Crystal record: K2Si3C (R32)

K2Si3C was modelled from Ba2Si3C (R32; itself made from BaSi2 by substitution) by replacing Ba by K.

We optimised the atoms and lattice with plane-wave PBE in VASP, keeping the symmetry.

Computing times, on virtual CPUs of a shared server
Method | k-points | One run
PBE (VASP) | 4×4×4 | 2.7 min on 1 CPU
One run is the wall time to compute the 12-atom cell from scratch, at fixed geometry with those k-points, plus any analysis of its bands, orbitals and charges, which differs between methods.

The density of states is a broadened average over interpolated bands, and can be 20% or more from the value at the Fermi level itself. The formation energy's elemental references include diamond-cubic C.

{"space_group": "R32 (No. 155, hexagonal axes)", "abc_angstrom": [8.681, 8.681, 15.649], "angles": [90, 90, 120], "sites": [["C", "6c", 0, 0, 0.3186], ["Si", "18f", 0.4306, 0.155, 0.0172], ["K", "9e", 0, 0.7211, 0.5], ["K", "3a", 0, 0, 0]]}

Method | Formation energy (eV/atom) | Volume per atom (Å³) | Density of states within 0.4 eV of E_F (states/eV per atom)
PBE | 0.454 | 28.37 | 0.53

It has no band gap in PBE, and the states at the Fermi level are mainly Si p. The machine-learned potential PET-OMAD-S has no result, as it relaxes the parent to another structure.

In PBE it is unstable against its elements.